Crystal record: BaSrTiSnO6 (I-4)

BaSrTiSnO6 was built from Sr2TiSnO6 (I4/m; itself made from SrTiO3 by substitution) by replacing 50% of the Sr by Ba in an ordered pattern.

Method
Structure relaxed by PBE in the program VASP. Also run on that structure: the hybrid r2SCAN0 (VASP). Relaxed separately: the machine-learned potential MACE-MPA-0+D3(BJ).

Computing times, on virtual CPUs of a shared server
Method | k-points | One run
PBE (VASP) | 6×6×6 | 3.3 min on 1 CPU
r2SCAN0 (VASP) | 3×3×3 | 18 min on 2 CPUs
MACE-MPA-0+D3(BJ) | n/a | under 1 s on 1 CPU
One run is the wall time to compute the 10-atom cell from scratch, at fixed geometry with those k-points, plus any analysis of its bands, orbitals and charges, which differs between methods.

The r2SCAN0 k-mesh misses a band edge, which was reached by a step of 0.26 eV along the PBE bands.

Structure
The crystal is tetragonal (I-4). Its primitive cell in extended XYZ format, in Å:
10
Lattice="-2.8731 2.8731 4.0792 2.8731 -2.8731 4.0792 2.8731 2.8731 -4.0792" pbc="T T T"
O -1.362 1.584 4.127
O 1.289 1.512 -0.048
O 1.584 1.362 4.031
O 4.235 1.289 0.048
O 0 0 6.171
O 0 0 1.988
Ti 0 0 0
Ba 0 2.873 2.04
Sr 2.873 0 2.04
Sn 0 0 4.079

Ti has 6 O at 1.99 Å; Sn has 6 O at 2.09 Å.

Properties
Property | Method and value
Band gap (eV) | PBE gives 2.74, r2SCAN0 gives 5.40
Formation energy (eV/atom) | PBE gives −2.649, MACE-MPA-0+D3(BJ) gives −2.910
Volume per atom (Å³) | PBE gives 13.47, MACE-MPA-0+D3(BJ) gives 13.10
Bulk modulus (GPa) | MACE-MPA-0+D3(BJ) gives 160

In PBE the gap is indirect; the valence edge is mainly O p; the conduction edge is mainly Ti d and Sn s.

Stability
At 0 K, PBE finds no imaginary vibration at the zone centre.